Relaxed structures: LiSbSe2

Biaxial strain was applied to LiSbSe2 in the (100) plane. Positive strain is tensile. Indices refer to the conventional cell of the ordered crystal (I41/amd). The atoms and the rest of the lattice relaxed, so that the only stress is the imposed one.

LiSbSe2 (I41/amd), unstable to distortion according to a learned potential, relaxed in r2SCAN (VASP):
{"group": "I4_1/amd", "origin": 2, "cell": {"a": 5.657, "c": 11.466}, "sites": [["Li", "4b", 0, 0.25, 0.375], ["Sb", "4a", 0, 0.25, 0.875], ["Se", "8e", 0, 0.25, 0.1233]]}

LiSbSe2 (I41/amd), unstable to distortion according to a learned potential, relaxed in PBE (GPAW):
{"group": "I4_1/amd", "origin": 2, "cell": {"a": 5.69, "c": 11.54}, "sites": [["Li", "4b", 0, 0.25, 0.375], ["Sb", "4a", 0, 0.25, 0.875], ["Se", "8e", 0, 0.25, 0.1232]]}

LiSbSe2 (I41/amd), -1.5% biaxial strain in the (100) plane, relaxed in r2SCAN (VASP):
{"group": "Imma", "cell": {"a": 5.572, "b": 5.682, "c": 11.294}, "sites": [["Li", "4e", 0, 0.25, 0.3748], ["Sb", "4e", 0, 0.25, 0.8756], ["Se", "4e", 0, 0.25, 0.1255], ["Se", "4e", 0, 0.25, 0.6242]]}

LiSbSe2 (I41/amd), -1.5% biaxial strain in the (100) plane, relaxed in PBEsol (VASP):
{"group": "Imma", "cell": {"a": 5.537, "b": 5.643, "c": 11.167}, "sites": [["Li", "4e", 0, 0.25, 0.375], ["Sb", "4e", 0, 0.25, 0.8755], ["Se", "4e", 0, 0.25, 0.1269], ["Se", "4e", 0, 0.25, 0.6229]]}

LiSbSe2 (I41/amd), -1.5% biaxial strain in the (100) plane, relaxed in PBE (SIESTA):
{"group": "Imma", "cell": {"a": 5.67, "b": 5.781, "c": 11.453}, "sites": [["Li", "4e", 0, 0.25, 0.375], ["Sb", "4e", 0, 0.25, 0.8756], ["Se", "4e", 0, 0.25, 0.1268], ["Se", "4e", 0, 0.25, 0.6229]]}

LiSbSe2 (I41/amd), -0.75% biaxial strain in the (100) plane, relaxed in r2SCAN (VASP):
{"group": "Imma", "cell": {"a": 5.615, "b": 5.669, "c": 11.38}, "sites": [["Li", "4e", 0, 0.25, 0.3756], ["Sb", "4e", 0, 0.25, 0.8754], ["Se", "4e", 0, 0.25, 0.1244], ["Se", "4e", 0, 0.25, 0.6255]]}

LiSbSe2 (I41/amd), -0.75% biaxial strain in the (100) plane, relaxed in PBEsol (VASP):
{"group": "Imma", "cell": {"a": 5.579, "b": 5.632, "c": 11.252}, "sites": [["Li", "4e", 0, 0.25, 0.375], ["Sb", "4e", 0, 0.25, 0.8752], ["Se", "4e", 0, 0.25, 0.1258], ["Se", "4e", 0, 0.25, 0.6241]]}

LiSbSe2 (I41/amd), -0.75% biaxial strain in the (100) plane, relaxed in PBE (SIESTA):
{"group": "Imma", "cell": {"a": 5.713, "b": 5.768, "c": 11.54}, "sites": [["Li", "4e", 0, 0.25, 0.3751], ["Sb", "4e", 0, 0.25, 0.8753], ["Se", "4e", 0, 0.25, 0.1257], ["Se", "4e", 0, 0.25, 0.6242]]}

LiSbSe2 (I41/amd), +0.75% biaxial strain in the (100) plane, relaxed in r2SCAN (VASP):
{"group": "Imma", "cell": {"a": 5.647, "b": 5.699, "c": 11.552}, "sites": [["Li", "4e", 0, 0.25, 0.3758], ["Sb", "4e", 0, 0.25, 0.8755], ["Se", "4e", 0, 0.25, 0.1221], ["Se", "4e", 0, 0.25, 0.6277]]}

LiSbSe2 (I41/amd), +0.75% biaxial strain in the (100) plane, relaxed in PBEsol (VASP):
{"group": "Imma", "cell": {"a": 5.611, "b": 5.663, "c": 11.422}, "sites": [["Li", "4e", 0, 0.25, 0.375], ["Sb", "4e", 0, 0.25, 0.8753], ["Se", "4e", 0, 0.25, 0.1235], ["Se", "4e", 0, 0.25, 0.6265]]}

LiSbSe2 (I41/amd), +0.75% biaxial strain in the (100) plane, relaxed in PBE (SIESTA):
{"group": "Imma", "cell": {"a": 5.744, "b": 5.799, "c": 11.714}, "sites": [["Li", "4e", 0, 0.25, 0.3754], ["Sb", "4e", 0, 0.25, 0.8754], ["Se", "4e", 0, 0.25, 0.1232], ["Se", "4e", 0, 0.25, 0.6266]]}

LiSbSe2 (I41/amd), +1.5% biaxial strain in the (100) plane, relaxed in r2SCAN (VASP) (doubtful):
{"group": "Imma", "cell": {"a": 5.634, "b": 5.742, "c": 11.638}, "sites": [["Li", "4e", 0, 0.25, 0.3776], ["Sb", "4e", 0, 0.25, 0.8762], ["Se", "4e", 0, 0.25, 0.1206], ["Se", "4e", 0, 0.25, 0.6287]]}

LiSbSe2 (I41/amd), +1.5% biaxial strain in the (100) plane, relaxed in PBEsol (VASP):
{"group": "Imma", "cell": {"a": 5.6, "b": 5.705, "c": 11.507}, "sites": [["Li", "4e", 0, 0.25, 0.3752], ["Sb", "4e", 0, 0.25, 0.8756], ["Se", "4e", 0, 0.25, 0.1223], ["Se", "4e", 0, 0.25, 0.6277]]}

LiSbSe2 (I41/amd), +1.5% biaxial strain in the (100) plane, relaxed in PBE (GPAW):
{"group": "Imma", "cell": {"a": 5.665, "b": 5.776, "c": 11.714}, "sites": [["Li", "4e", 0, 0.25, 0.377], ["Sb", "4e", 0, 0.25, 0.8761], ["Se", "4e", 0, 0.25, 0.1205], ["Se", "4e", 0, 0.25, 0.6291]]}

LiSbSe2 (I41/amd), +1.5% biaxial strain in the (100) plane, other dimensions held, relaxed in r2SCAN (VASP):
{"group": "Imma", "cell": {"a": 5.657, "b": 5.742, "c": 11.638}, "sites": [["Li", "4e", 0, 0.25, 0.3765], ["Sb", "4e", 0, 0.25, 0.8759], ["Se", "4e", 0, 0.25, 0.1207], ["Se", "4e", 0, 0.25, 0.6288]]}

LiSbSe2 (I41/amd), +1.5% biaxial strain in the (100) plane, other dimensions held, relaxed in PBEsol (VASP):
{"group": "Imma", "cell": {"a": 5.621, "b": 5.705, "c": 11.507}, "sites": [["Li", "4e", 0, 0.25, 0.3752], ["Sb", "4e", 0, 0.25, 0.8755], ["Se", "4e", 0, 0.25, 0.1223], ["Se", "4e", 0, 0.25, 0.6277]]}

LiSbSe2 (I41/amd), +1.5% biaxial strain in the (100) plane, other dimensions held, relaxed in PBE (SIESTA):
{"group": "Imma", "cell": {"a": 5.756, "b": 5.842, "c": 11.802}, "sites": [["Li", "4e", 0, 0.25, 0.3752], ["Sb", "4e", 0, 0.25, 0.8755], ["Se", "4e", 0, 0.25, 0.1221], ["Se", "4e", 0, 0.25, 0.6279]]}
